Relaxed structures: Y4ScSb5

In Y4ScSb5, every Sc atom was replaced by Al, Ti, La or Lu. Each began in the structure of Y4ScSb5, and the atoms and the lattice relaxed within its symmetry.

Y4ScSb5 (I4/m), relaxed in PBEsol (VASP):
{"group": "I4/m", "cell": {"a": 9.576, "c": 6.069}, "sites": [["Sb", "2b", 0, 0, 0.5], ["Sb", "8h", 0.0985, 0.7083, 0], ["Sc", "2a", 0, 0, 0], ["Y", "8h", 0.0964, 0.6988, 0.5]]}

Y4AlSb5 (I4/m), relaxed in PBEsol (VASP):
{"group": "I4/m", "cell": {"a": 9.57, "c": 6.081}, "sites": [["Al", "2a", 0, 0, 0], ["Sb", "2b", 0, 0, 0.5], ["Sb", "8h", 0.0976, 0.7157, 0], ["Y", "8h", 0.0924, 0.697, 0.5]]}

Y4TiSb5 (I4/m), relaxed in PBEsol (VASP):
{"group": "I4/m", "cell": {"a": 9.465, "c": 6.024}, "sites": [["Sb", "2b", 0, 0, 0.5], ["Sb", "8h", 0.0979, 0.7169, 0], ["Ti", "2a", 0, 0, 0], ["Y", "8h", 0.0919, 0.6969, 0.5]]}

Y4LaSb5 (I4/m), relaxed in PBEsol (VASP):
{"group": "I4/m", "cell": {"a": 9.779, "c": 6.197}, "sites": [["La", "2a", 0, 0, 0], ["Sb", "2b", 0, 0, 0.5], ["Sb", "8h", 0.1013, 0.693, 0], ["Y", "8h", 0.1031, 0.7007, 0.5]]}

Y4LuSb5 (I4/m), relaxed in PBEsol (VASP):
{"group": "I4/m", "cell": {"a": 9.638, "c": 6.096}, "sites": [["Lu", "2a", 0, 0, 0], ["Sb", "2b", 0, 0, 0.5], ["Sb", "8h", 0.0994, 0.7032, 0], ["Y", "8h", 0.0985, 0.6994, 0.5]]}

Y4AlSb5 (I4/m), held on the lattice of Y4ScSb5, relaxed in r2SCAN (VASP):
{"group": "I4/m", "cell": {"a": 9.721, "c": 6.161}, "sites": [["Al", "2a", 0, 0, 0], ["Sb", "2b", 0, 0, 0.5], ["Sb", "8h", 0.0964, 0.7152, 0], ["Y", "8h", 0.0935, 0.6984, 0.5]]}

Y4AlSb5 (I4/m), held on the lattice of Y4ScSb5, relaxed in PBEsol (VASP):
{"group": "I4/m", "cell": {"a": 9.576, "c": 6.069}, "sites": [["Al", "2a", 0, 0, 0], ["Sb", "2b", 0, 0, 0.5], ["Sb", "8h", 0.0976, 0.7156, 0], ["Y", "8h", 0.0926, 0.697, 0.5]]}
